Relaxed structures: CO2

Films of CO2 with (0001) faces were cut to different thicknesses. Each has the bulk's composition, and bare surfaces. The in-plane lattice was held at the bulk's, and all atoms relaxed.

The (0001) surface of CO2 (P3221), 4.6 Å film, relaxed in PBEsol (VASP):
9
Lattice="4.0282 0 0 -2.0141 3.4885 0 0 0 16.9402" pbc="T T F"
O 2.657 0.841 6.174
C 2.383 0.178 7.122
O 1.019 2.488 7.36
O 1.403 0.384 8.073
C 0.955 1.655 8.47
O -0.369 1.407 8.867
O 1.645 2.126 9.58
C -1.037 2.153 9.818
O -0.6 2.722 10.766

The (0001) surface of CO2 (P3221), 6.1 Å film, relaxed in PBEsol (VASP):
12
Lattice="4.0282 0 0 -2.0141 3.4885 0 0 0 18.4712" pbc="T T F"
O 2.725 0.843 6.196
C 2.406 0.172 7.124
O 1.002 2.46 7.362
O 1.404 0.373 8.045
C 0.955 1.623 8.469
O -0.356 1.355 8.898
O 1.658 2.133 9.573
C -1.059 1.866 10.002
O -0.61 3.116 10.426
O 3.016 1.029 11.109
C 0.392 3.316 11.347
O 0.711 2.645 12.275

The (0001) surface of CO2 (P3221), 7.7 Å film, relaxed in PBEsol (VASP):
15
Lattice="4.0282 0 0 -2.0141 3.4885 0 0 0 20.0022" pbc="T T F"
O 2.704 0.833 6.195
C 2.388 0.16 7.123
O 0.988 2.45 7.358
O 1.385 0.36 8.046
C 0.944 1.614 8.466
O -0.369 1.364 8.901
O 1.65 2.125 9.561
C -1.081 1.872 10.001
O -0.651 3.122 10.442
O 3.032 1.001 11.101
C 0.144 3.478 11.536
O 1.009 2.469 11.957
O 1.413 0.37 12.644
C 0.681 1.5 12.879
O -0.059 1.563 13.807
